Relaxed structures: RuCuAl2

Films of RuCuAl2 with (110) faces were cut to different thicknesses. Each has the bulk's composition, and bare surfaces. The in-plane lattice was held at the bulk's, and all atoms relaxed.

The (110) surface of RuCuAl2 (Fm-3m), 4.2 Å film, relaxed in r2SCAN:
8
Lattice="4.1971 0 0 0 5.9356 0 0 0 15.0952" pbc="T T F"
Al 0 1.596 6.35
Al 0 4.34 6.35
Cu 2.099 0 6.542
Ru 2.099 2.968 6.77
Ru 0 0 8.325
Cu 0 2.968 8.553
Al 2.099 1.372 8.745
Al 2.099 4.564 8.745

The (110) surface of RuCuAl2 (Fm-3m), 4.2 Å film, relaxed in PBEsol:
8
Lattice="4.1911 0 0 0 5.9271 0 0 0 15.0952" pbc="T T F"
Al 0 1.588 6.34
Al 0 4.339 6.34
Cu 2.096 0 6.552
Ru 2.096 2.964 6.777
Ru 0 0 8.318
Cu 0 2.964 8.544
Al 2.096 1.376 8.755
Al 2.096 4.552 8.755

The (110) surface of RuCuAl2 (Fm-3m), 6.3 Å film, relaxed in r2SCAN:
12
Lattice="4.1971 0 0 0 5.9356 0 0 0 17.1905" pbc="T T F"
Al 0 1.514 6.438
Al 0 4.422 6.438
Cu 2.099 0 6.602
Ru 2.099 2.968 6.558
Ru 0 0 8.595
Al 2.099 1.529 8.595
Cu 0 2.968 8.595
Al 2.099 4.407 8.595
Cu 2.099 0 10.589
Ru 2.099 2.968 10.633
Al 0 1.514 10.752
Al 0 4.422 10.752

The (110) surface of RuCuAl2 (Fm-3m), 6.3 Å film, relaxed in PBEsol:
12
Lattice="4.1911 0 0 0 5.9271 0 0 0 17.1905" pbc="T T F"
Al 0 1.511 6.432
Al 0 4.416 6.432
Cu 2.096 0 6.604
Ru 2.096 2.964 6.569
Ru 0 0 8.595
Al 2.096 1.522 8.595
Cu 0 2.964 8.595
Al 2.096 4.405 8.595
Cu 2.096 0 10.586
Ru 2.096 2.964 10.622
Al 0 1.511 10.758
Al 0 4.416 10.758

The (110) surface of RuCuAl2 (Fm-3m), 8.4 Å film, relaxed in r2SCAN:
16
Lattice="4.1971 0 0 0 5.9356 0 0 0 19.2857" pbc="T T F"
Al 0 1.533 6.414
Al 0 4.403 6.414
Cu 2.099 0 6.581
Ru 2.099 2.968 6.582
Ru 0 0 8.581
Al 2.099 1.518 8.592
Cu 0 2.968 8.627
Al 2.099 4.418 8.592
Cu 2.099 0 10.658
Al 0 1.45 10.694
Ru 2.099 2.968 10.704
Al 0 4.486 10.694
Ru 0 0 12.703
Cu 0 2.968 12.705
Al 2.099 1.435 12.872
Al 2.099 4.5 12.872

The (110) surface of RuCuAl2 (Fm-3m), 8.4 Å film, relaxed in PBEsol:
16
Lattice="4.1911 0 0 0 5.9271 0 0 0 19.2857" pbc="T T F"
Al 0 1.533 6.392
Al 0 4.394 6.392
Cu 2.096 0 6.594
Ru 2.096 2.964 6.608
Ru 0 0 8.56
Al 2.096 1.513 8.614
Cu 0 2.964 8.613
Al 2.096 4.414 8.614
Cu 2.096 0 10.673
Al 0 1.45 10.672
Ru 2.096 2.964 10.726
Al 0 4.477 10.672
Ru 0 0 12.678
Cu 0 2.964 12.691
Al 2.096 1.43 12.894
Al 2.096 4.497 12.894

The (110) surface of RuCuAl2 (Fm-3m), 10.5 Å film, relaxed in r2SCAN:
20
Lattice="4.1971 0 0 0 5.9356 0 0 0 21.381" pbc="T T F"
Al 0 1.509 6.439
Al 0 4.427 6.439
Cu 2.099 0 6.573
Ru 2.099 2.968 6.565
Ru 0 0 8.644
Al 2.099 1.504 8.566
Cu 0 2.968 8.605
Al 2.099 4.432 8.566
Cu 2.099 0 10.69
Al 0 1.493 10.69
Ru 2.099 2.968 10.69
Al 0 4.442 10.69
Ru 0 0 12.737
Al 2.099 1.504 12.815
Cu 0 2.968 12.776
Al 2.099 4.432 12.815
Cu 2.099 0 14.808
Ru 2.099 2.968 14.816
Al 0 1.509 14.942
Al 0 4.427 14.942

The (110) surface of RuCuAl2 (Fm-3m), 10.5 Å film, relaxed in PBEsol:
20
Lattice="4.1911 0 0 0 5.9271 0 0 0 21.381" pbc="T T F"
Al 0 1.508 6.428
Al 0 4.419 6.428
Cu 2.096 0 6.58
Ru 2.096 2.964 6.585
Ru 0 0 8.641
Al 2.096 1.498 8.577
Cu 0 2.964 8.604
Al 2.096 4.429 8.577
Cu 2.096 0 10.69
Al 0 1.487 10.69
Ru 2.096 2.964 10.69
Al 0 4.44 10.69
Ru 0 0 12.74
Al 2.096 1.498 12.804
Cu 0 2.964 12.777
Al 2.096 4.429 12.804
Cu 2.096 0 14.801
Ru 2.096 2.964 14.796
Al 0 1.508 14.953
Al 0 4.419 14.953
